Crystal record: W2Mo2Ru3Rh (Pm)

The starting structure is that of MoRu (P-6m2), with 1/4 of the Ru replaced by Rh and 1/2 of the Mo replaced by W in one ordered arrangement.

How was it computed?
VASP relaxed the cell in r2SCAN, with PBE PAW potentials (Mo_sv, Ru_pv, Rh_pv, W_sv), a 450 eV cutoff, Gaussian smearing of 0.1 eV. A copy was also relaxed with PBEsol (VASP) and the machine-learned potential PET-OMat-S.

Computing times, on virtual CPUs of a shared server
Method | k-points | One run
r2SCAN (VASP) | 6×14×6 | 3.5 min on 8 CPUs
PBEsol (VASP) | 6×14×6 | 2.5 min on 6 CPUs
PET-OMat-S | n/a | under 1 s on 1 CPU
One run is the wall time to compute the 8-atom cell from scratch, at fixed geometry with those k-points, plus any analysis of its bands, orbitals and charges, which differs between methods.

The density of states is a broadened average over interpolated bands, and can be 20% or more from the value at the Fermi level itself. The k-mesh alone can make changes of about 3% in the density of states, so its trend here is hardly resolved.

Where are the atoms?
The crystal is monoclinic (Pm). Its primitive cell in extended XYZ format, in Å:
8
Lattice="-0.5001 0 6.5132 0 -2.7618 0 6.5304 0 0.0026" pbc="T T T"
Mo 3.599 -1.381 2.712
Mo 5.356 0 1.086
Ru 0.937 -1.381 2.161
Ru 2.681 0 0.545
Ru 3.932 -1.381 5.431
Rh 5.69 0 3.809
W 0.08 -1.381 5.98
W 1.845 0 4.339

What does the calculation predict?
Property | r2SCAN | PBEsol | PET-OMat-S
Formation energy (eV/atom) | n/a | 0.025 | 0.043
Volume per atom (Å³) | 14.68 | 14.43 | 14.91
Bulk modulus (GPa) | n/a | n/a | 260
Density of states at E_F (states/eV per atom) | 0.75 | 0.80 | n/a

It has no band gap in r2SCAN.

What is known of its stability?
At 0 K, PET-OMat-S finds no imaginary vibration in a supercell of 16 atoms.